Relaxed structures: SbAsN6

A uniaxial stress strained SbAsN6 along [11-20]. Positive strain is tensile. The atoms and the rest of the lattice relaxed, so that the only stress is the imposed one.

SbAsN6 (R3), relaxed in r2SCAN+D4:
{"group": "R3", "cell": {"a": 7.014, "c": 6.557}, "sites": [["As", "3a", 0, 0, 0.5145], ["N", "9b", 0.0819, 0.3682, 0.7911], ["N", "9b", 0.0923, 0.3793, 0.2913], ["Sb", "3a", 0, 0, 0.9856]]}

SbAsN6 (R3), +0.5% uniaxial strain along [11-20], relaxed in r2SCAN:
8
Lattice="-3.5418 2.1898 2.0303 -3.5417 -2.1895 -2.0305 0.0002 -2.1868 4.0577" pbc="T T T"
N -2.319 -1.374 -0.498
N -2.843 -0.278 0.281
As -3.545 -0.991 2.028
Sb -3.547 2.103 2.032
N -6.351 -1.373 2.239
N -5.415 -0.276 2.307
N -2.362 -0.276 3.498
N -1.951 -1.372 4.345

SbAsN6 (R3), +0.5% uniaxial strain along [11-20], relaxed in PBEsol:
8
Lattice="-3.5433 2.1742 2.0297 -3.5434 -2.1743 -2.0298 0 -2.1717 4.0567" pbc="T T T"
N -2.308 -1.357 -0.494
N -2.846 -0.268 0.259
As -3.546 -1.002 2.027
Sb -3.549 2.057 2.031
N -6.356 -1.356 2.226
N -5.437 -0.267 2.32
N -2.343 -0.266 3.506
N -1.963 -1.355 4.352

SbAsN6 (R3), +1% uniaxial strain along [11-20], relaxed in r2SCAN:
8
Lattice="-3.5597 2.19 2.0255 -3.559 -2.1893 -2.0251 0 -2.1845 4.045" pbc="T T T"
N -2.331 -1.374 -0.499
N -2.852 -0.279 0.28
As -3.565 -0.989 2.021
Sb -3.57 2.104 2.028
N -6.378 -1.372 2.232
N -5.444 -0.275 2.302
N -2.373 -0.274 3.486
N -1.962 -1.37 4.335

SbAsN6 (R3), +1% uniaxial strain along [11-20], relaxed in PBEsol:
8
Lattice="-3.561 2.1743 2.0247 -3.5609 -2.1745 -2.0244 -0.0003 -2.1695 4.0438" pbc="T T T"
N -2.32 -1.357 -0.495
N -2.855 -0.269 0.258
As -3.567 -1 2.02
Sb -3.572 2.058 2.028
N -6.383 -1.355 2.218
N -5.465 -0.266 2.315
N -2.354 -0.265 3.494
N -1.974 -1.353 4.342

SbAsN6 (R3), +1.5% uniaxial strain along [11-20], relaxed in r2SCAN:
8
Lattice="-3.5779 2.1902 2.0213 -3.576 -2.1892 -2.0193 -0.0009 -2.1824 4.0326" pbc="T T T"
N -2.342 -1.374 -0.5
N -2.86 -0.279 0.281
As -3.586 -0.987 2.014
Sb -3.593 2.106 2.025
N -6.406 -1.371 2.225
N -5.472 -0.274 2.297
N -2.386 -0.273 3.474
N -1.975 -1.368 4.327

SbAsN6 (R3), +1.5% uniaxial strain along [11-20], relaxed in PBEsol:
8
Lattice="-3.5789 2.1744 2.0202 -3.5782 -2.1745 -2.0189 -0.0008 -2.1673 4.0313" pbc="T T T"
N -2.331 -1.357 -0.496
N -2.864 -0.27 0.258
As -3.587 -0.998 2.014
Sb -3.594 2.059 2.024
N -6.411 -1.354 2.211
N -5.493 -0.265 2.31
N -2.366 -0.264 3.482
N -1.986 -1.351 4.333

SbAsN6 (R3), +1.5% uniaxial strain along [11-20], relaxed in r2SCAN+D4:
8
Lattice="-3.5612 2.1863 2.0098 -3.5595 -2.1858 -2.0077 -0.0011 -2.1791 4.01" pbc="T T T"
N -2.329 -1.369 -0.501
N -2.851 -0.277 0.278
As -3.571 -0.992 2.003
Sb -3.577 2.095 2.014
N -6.379 -1.366 2.215
N -5.444 -0.272 2.289
N -2.373 -0.271 3.451
N -1.963 -1.364 4.306

SbAsN6 (R3), +1.5% uniaxial strain along [11-20], other dimensions held, relaxed in r2SCAN:
8
Lattice="-3.577 2.1895 2.0347 -3.577 -2.1895 -2.0347 0 -2.1895 4.0693" pbc="T T T"
N -2.344 -1.378 -0.497
N -2.862 -0.281 0.283
As -3.582 -0.986 2.033
Sb -3.586 2.11 2.036
N -6.407 -1.378 2.243
N -5.473 -0.279 2.311
N -2.387 -0.28 3.509
N -1.975 -1.377 4.359

SbAsN6 (R3), +1.5% uniaxial strain along [11-20], other dimensions held, relaxed in PBEsol:
8
Lattice="-3.5786 2.174 2.0356 -3.5786 -2.174 -2.0356 0 -2.174 4.0711" pbc="T T T"
N -2.33 -1.36 -0.493
N -2.865 -0.271 0.261
As -3.583 -0.995 2.033
Sb -3.588 2.064 2.038
N -6.413 -1.359 2.231
N -5.494 -0.27 2.325
N -2.369 -0.271 3.521
N -1.987 -1.359 4.369
